Tetragonal Nb2MoPd from first principles

This crystal was derived from Ti2MoPd (P4/mmm) by replacing Ti by Nb.

How was it computed?
The geometry is from r2SCAN (our DFT code, 500 eV cutoff) under symmetry constraints. Single-point runs followed with RPA@r2SCAN (VASP). Values from the hybrid HSE06 (our DFT code) and PBEsol (our DFT code) follow a separate relaxation.

Computing times, on virtual CPUs of a shared AMD EPYC server
Method | k-points | One run
r2SCAN (our DFT code) | 12×12×6 | 34 s on 1 CPU
r2SCAN (VASP) | 12×12×6 | not given
PBEsol (our DFT code) | 12×12×6 | 25 s on 1 CPU
revTPSS (VASP) | 12×12×6 | not given
HSE06 (our DFT code) | 10×10×5 | 28 s on 4 CPUs
HISS (our DFT code) | 10×10×5 | 30 s on 4 CPUs
RPA@r2SCAN (VASP) | n/a | not given
One run is the wall time to compute the 4-atom cell from scratch, at fixed geometry with those k-points, plus any analysis of its bands, orbitals and charges, which differs between methods. The RPA's time for a cell covers about twenty starts of its program, on the primitive cell and several k-meshes, which count as one run.

The RPA's numerical error is about 5 meV per atom in a crystal with a clear gap and 15 in one without, or at times three times that, so it doesn't resolve smaller differences. The Fermi velocity is from interpolated bands, which at times puts it 10 to 20% too low. HSE06 tends to make a metal's bands too wide and its moments too large, so a GGA is often nearer to measurement. The density of states is a broadened average over interpolated bands, and can be 20% or more from the value at the Fermi level itself.

What does the calculation predict?
Property | r2SCAN | HSE06 | PBEsol | RPA@r2SCAN
Formation energy (eV/atom) | −0.158 | −0.206 | −0.155 | −0.158
Volume per atom (Å³) | 16.67 | 16.49 | 16.30 | n/a
Bulk modulus (GPa) | n/a | 211 | 213 | n/a
Density of states at E_F (states/eV per atom) | 0.89 | 0.71 | 0.92 | n/a
Shear modulus (GPa) | n/a | 60 | 64 | n/a
Debye temperature from elasticity (K) | n/a | 327 | 335 | n/a
Highest phonon at Γ (cm⁻¹) | 245 | 256 | 244 | n/a
Mean Fermi velocity (10⁵ m/s) | 4.0 | 4.9 | 3.9 | n/a

It has no band gap in r2SCAN. It has none in HSE06 or HISS either.

What is known of its stability?
At 0 K, r2SCAN finds no imaginary vibration at the zone centre.

Where are the atoms?
The crystal is tetragonal (P4/mmm). Its primitive cell in POSCAR format:
Nb2MoPd
1.0
3.2544 0 0
0 3.2544 0
0 0 6.2976
Nb Mo Pd
2 1 1
Direct
0 0 0.2374
0 0 0.7626
0.5 0.5 0
0.5 0.5 0.5